Computed properties of TaMoAsP (Imm2)

This crystal was derived from TaNbAsP (Imm2; itself made from NbP by substitution) by replacing Nb by Mo.

Method
The geometry is from r2SCAN (our DFT code, 500 eV cutoff) under symmetry constraints. Values from PBEsol (our DFT code) follow a separate relaxation.

Computing times, on virtual CPUs of a shared AMD EPYC server
Method | k-points | One run
r2SCAN (our DFT code) | 12×12×12 | 1.7 min on 1 CPU
PBEsol (our DFT code) | 12×12×12 | 54 s on 1 CPU
r2SCAN-L (VASP) | 12×12×12 | not given
rSCAN (VASP) | 12×12×12 | not given
HSE06 (our DFT code) | 10×10×10 | 78 s on 6 CPUs
HISS (our DFT code) | 10×10×10 | 71 s on 6 CPUs
One run is the wall time to compute the 4-atom cell from scratch, at fixed geometry with those k-points, plus any analysis of its bands, orbitals and charges, which differs between methods.

The formation energy's elemental references include orthorhombic P. The plasma energy is the unscreened one, from the bands' slopes on the Fermi surface, which was sampled on a fine grid of its own, and not on the k-mesh. It is not the plasmon's energy, which is shifted by transitions between bands. Among metals that have been measured, Drude fits to optical data mostly come within 10% of such values for simple and noble metals. They are up to about 40% lower for transition metals and their compounds, and lower still for strongly correlated ones. The mean over directions is a root mean square. Spin-orbit coupling can matter with Ta: in tests on metals with 5d elements, it lowered the plasma energy by 5% typically and 17% at most. The resistivity is only the part that phonons cause in a perfect, ordered crystal, by the Boltzmann equation with harmonic phonons and no thermal expansion. In tests, half of 74 compounds measured 1.1 to 2 times r2SCAN's value, or 1.2 to 2.1 times PBEsol's, in part from their defects. A quarter measured more, carbides often several times as much, and a few about a third less than was computed. Spin-orbit coupling is left out, and can matter with Ta: in tests with Ta, W, Re, Ir and Pt, leaving it out put the resistivity 4 to 36% low. The mean over directions is the inverse of the mean conductivity, and is near a polycrystal's value.

Structure
The crystal is orthorhombic (Imm2). Its primitive cell in extended XYZ format, in Å:
4
Lattice="0 -3.372 0 -3.308 0 0 1.654 -1.686 -5.6971" pbc="T T T"
P 0 -1.686 -1.891
As -1.654 -1.686 -4.788
Mo -1.654 -1.686 -0.052
Ta -1.654 -3.372 -2.781

Stability
At 0 K, r2SCAN finds no imaginary vibration in a supercell of 256 atoms.

Properties
Formation energy (eV/atom): r2SCAN gives −0.645, PBEsol gives −0.660
Volume per atom (Å³): r2SCAN gives 15.89, PBEsol gives 15.58
Resistivity from phonons at 300 K (mean over directions), in μΩ cm: r2SCAN gives 20.5, PBEsol gives 19.6
Drude plasma energy (mean over directions), in eV: r2SCAN gives 4.10, PBEsol gives 4.12

It has no band gap in r2SCAN, and the states at the Fermi level are mainly Mo d and Ta d. It has none in HSE06 or HISS either.